Computed properties of Cu3BrI2 (Cc)

This crystal was built from Cu3BrI2 (Imm2; itself made from CuI by substitution) by rearranging the Br and I atoms into a pattern of space group Cc.

We optimised the atoms and lattice with plane-wave PBE in VASP, keeping the symmetry. We then ran the hybrid HSEsol (VASP) on the result. For comparison we relaxed it with the machine-learned potential PET-MAD-S 1.6.

Computing times, on virtual CPUs of a shared server
Method | k-points | One run
PBE (VASP) | 4×4×4 | not given
r2SCAN (GPAW) | 4×4×4 | 22 min on 8 CPUs
HSEsol (VASP) | 2×2×2 | not given
PET-MAD-S 1.6 | n/a | under 1 s on 1 CPU
One run is the wall time to compute the 12-atom cell from scratch, at fixed geometry with those k-points, plus any analysis of its bands, orbitals and charges, which differs between methods.

Spin-orbit coupling is left out of the properties listed below, though the crystal holds I. The formation energy's elemental references include the Br2 molecule and the I2 molecule.

Monoclinic, Cc (No. 9), with a = 7.309 Å, b = 12.642 Å, c = 7.316 Å, β = 109.6°
Cu 4a (0.303, 0.4211, 0.129), 4a (0.291, 0.0845, 0.117), 4a (0.304, 0.7438, 0.118)
Br 4a (0.425, 0.4191, 0.496)
I 4a (0.424, 0.0837, 0.496), 4a (0.425, 0.7470, 0.497)

At 0 K, local-orbital vdW-DF in the program SIESTA finds no imaginary vibration at the zone centre.

Property | Method and value
Band gap (eV) | PBE gives 0.89, HSEsol gives 2.30
Formation energy (eV/atom) | PBE gives −0.271, PET-MAD-S 1.6 gives −0.344
Volume per atom (Å³) | PBE gives 26.54, PET-MAD-S 1.6 gives 25.62
Bulk modulus (GPa) | PET-MAD-S 1.6 gives 48
Harmonic-mean electron mass (m_e) | PBE gives 0.151

In PBE the gap is direct in this ordered cell; the valence edge is mainly Cu d and I p. Local-orbital vdW-DF in the program SIESTA disagrees on the formation energy, giving −0.480 eV/atom. Local-orbital PBE+D4 in the program CP2K has no result, as its relaxation didn't settle in 14 steps.